Crystal record: Hf4CrSi (P4/mcc)

The starting structure is that of Hf4FeP (P4/mcc), with Fe replaced by Cr, and P replaced by Si.

VASP relaxed the atoms and the lattice in PBE, with PBE PAW potentials (Si, Cr_pv, Hf_pv), a 520 eV cutoff, Gaussian smearing of 0.1 eV and 4×4×5 k-points along the computed cell's own vectors. The spins are collinear and spin–orbit coupling is left out, so no moment has an orbital part. An atom's moment is the part within a sphere round it, so the atoms' moments needn't add up to the cell's.

Computing times, on virtual CPUs of a shared Intel Xeon server
Method | k-points | Work | Runs | Total CPU time
PBE (VASP) | 4×4×5 | 1 cell of 12 atoms, relaxed | 7 | 7.5 h
A total includes any relaxation, mostly from another method's geometry, and further runs for band edges, spin states, other properties or references, whose cells and meshes can differ.

The PBE formation energy is against the pure elements, each relaxed by the same method, and has no fitted corrections. In a test on known compounds, such values lay typically 0.05 eV per atom from measured enthalpies, and over 0.18 in one case of ten. It doesn't show whether the crystal is stable against other compounds.

The crystal is tetragonal (P4/mcc). Its 12-atom cell in extended XYZ format, in Å:
12
Lattice="6.5881 0 0 0 6.5881 0 0 0 5.193" pbc="T T T"
Si 3.294 3.294 1.298
Si 3.294 3.294 3.895
Cr 0 0 1.298
Cr 0 0 3.895
Hf 4.379 1.03 2.596
Hf 2.209 5.558 2.596
Hf 5.558 4.379 2.596
Hf 1.03 2.209 2.596
Hf 2.209 1.03 0
Hf 4.379 5.558 0
Hf 1.03 4.379 0
Hf 5.558 2.209 0

Spin moments in μB, in the same order of atoms:
PBE: 0.00 0.00 0.00 0.00 0.00 0.00 0.00 0.00 0.00 0.00 0.00 0.00

Net spin moment of the 12-atom cell: PBE gives 0.00 μB
Formation energy: PBE gives −0.265 eV/atom
Volume: PBE gives 18.78 Å³ per atom

In PBE the state given has no atom with a moment of 0.1 μB or more, and no gap or one of under 0.1 eV. Its spins started with sizes of 3 μB on Cr. The crystal was first relaxed from a start with parallel spins, and two other patterns of signs were then tried at that geometry. Both ended with much the same moments as the first. An order that wasn't tried may lie lower. The relaxation kept the symmetry of the atoms and their starting spins. Any distortions of under 0.02 Å were then averaged out.